Relaxed structures: Nb8Sn

Films of Nb8Sn were cut with (100) or (110) faces. Each has the bulk's composition, and bare surfaces. The in-plane lattice was held at the bulk's, and all atoms relaxed.

Nb8Sn (I4/mmm), relaxed in r2SCAN+SOC:
{"group": "I4/mmm", "cell": {"a": 9.898, "c": 3.393}, "sites": [["Nb", "8h", 0.1705, 0.1705, 0.5], ["Nb", "8i", 0, 0.3347, 0], ["Sn", "2a", 0, 0, 0]]}

The (100) surface of Nb8Sn (I4/mmm), 9.8 Å film, relaxed in r2SCAN:
18
Lattice="9.8991 0 0 0 3.3911 0 0 0 21.2694" pbc="T T F"
Nb 0 0 6.545
Nb 2.64 0 6.648
Nb 7.259 0 6.648
Sn 4.95 1.696 7.756
Nb 1.534 1.696 8.338
Nb 8.365 1.696 8.338
Nb 3.319 0 9.707
Nb 6.58 0 9.707
Nb 0 0 10.068
Nb 4.95 1.696 11.202
Nb 1.631 1.696 11.563
Nb 8.268 1.696 11.563
Nb 3.415 0 12.931
Nb 6.484 0 12.931
Sn 0 0 13.513
Nb 2.309 1.696 14.622
Nb 7.59 1.696 14.622
Nb 4.95 1.696 14.724

The (100) surface of Nb8Sn (I4/mmm), 9.8 Å film, relaxed in PBEsol:
18
Lattice="9.8229 0 0 0 3.3467 0 0 0 21.2694" pbc="T T F"
Nb 0 0 6.594
Nb 2.629 0 6.656
Nb 7.194 0 6.656
Sn 4.911 1.673 7.772
Nb 1.532 1.673 8.354
Nb 8.291 1.673 8.354
Nb 3.287 0 9.714
Nb 6.535 0 9.714
Nb 0 0 10.062
Nb 4.911 1.673 11.207
Nb 1.624 1.673 11.555
Nb 8.199 1.673 11.555
Nb 3.38 0 12.916
Nb 6.443 0 12.916
Sn 0 0 13.498
Nb 2.282 1.673 14.614
Nb 7.541 1.673 14.614
Nb 4.911 1.673 14.675

The (100) surface of Nb8Sn (I4/mmm), 9.8 Å film, relaxed in r2SCAN+SOC:
18
Lattice="9.8974 0 0 0 3.3928 0 0 0 21.2694" pbc="T T F"
Nb 0 0 6.551
Nb 2.643 0 6.645
Nb 7.255 0 6.645
Sn 4.949 1.696 7.758
Nb 1.537 1.696 8.339
Nb 8.361 1.696 8.339
Nb 3.319 0 9.707
Nb 6.578 0 9.707
Nb 0 0 10.065
Nb 4.949 1.696 11.205
Nb 1.63 1.696 11.562
Nb 8.268 1.696 11.562
Nb 3.412 0 12.931
Nb 6.485 0 12.931
Sn 0 0 13.511
Nb 2.306 1.696 14.624
Nb 7.591 1.696 14.624
Nb 4.949 1.696 14.719

The (110) surface of Nb8Sn (I4/mmm), 13.9 Å film, relaxed in r2SCAN:
18
Lattice="7.2021 -0.0092 0 -0.7941 3.2968 0 0 0 24.6947" pbc="T T F"
Nb 0 0 6.438
Nb 4.65 1.12 6.692
Nb 1.758 2.168 6.692
Nb 2.264 0.545 8.835
Sn -0.397 1.648 8.825
Nb 4.144 2.742 8.835
Nb 0 0 11.228
Nb 4.544 1.095 11.185
Nb 1.864 2.193 11.185
Nb 2.261 0.545 13.509
Nb -0.397 1.648 13.466
Nb 4.147 2.743 13.509
Sn 0 0 15.869
Nb 4.541 1.094 15.859
Nb 1.867 2.194 15.859
Nb 2.155 0.519 18.002
Nb 4.253 2.768 18.002
Nb -0.397 1.648 18.257

The (110) surface of Nb8Sn (I4/mmm), 13.9 Å film, relaxed in PBEsol:
18
Lattice="7.1445 -0.0003 0 -0.7837 3.2536 0 0 0 24.6947" pbc="T T F"
Nb 0 0 6.477
Nb 4.609 1.11 6.728
Nb 1.752 2.143 6.728
Nb 2.256 0.543 8.867
Sn -0.392 1.627 8.851
Nb 4.105 2.71 8.867
Nb 0 0 11.239
Nb 4.506 1.085 11.194
Nb 1.854 2.168 11.194
Nb 2.246 0.541 13.501
Nb -0.392 1.627 13.456
Nb 4.115 2.712 13.501
Sn 0 0 15.844
Nb 4.497 1.083 15.828
Nb 1.864 2.17 15.828
Nb 2.144 0.516 17.967
Nb 4.217 2.737 17.967
Nb -0.392 1.627 18.217

The (110) surface of Nb8Sn (I4/mmm), 13.9 Å film, relaxed in r2SCAN+SOC:
18
Lattice="7.2011 -0.0103 0 -0.7945 3.2985 0 0 0 24.6947" pbc="T T F"
Nb 0 0 6.44
Nb 4.644 1.119 6.693
Nb 1.762 2.169 6.693
Nb 2.264 0.545 8.837
Sn -0.397 1.649 8.826
Nb 4.143 2.743 8.837
Nb 0 0 11.227
Nb 4.543 1.094 11.186
Nb 1.864 2.194 11.186
Nb 2.261 0.545 13.509
Nb -0.397 1.649 13.467
Nb 4.146 2.744 13.509
Sn 0 0 15.869
Nb 4.54 1.094 15.858
Nb 1.867 2.195 15.858
Nb 2.16 0.52 18.002
Nb 4.247 2.768 18.002
Nb -0.397 1.649 18.255
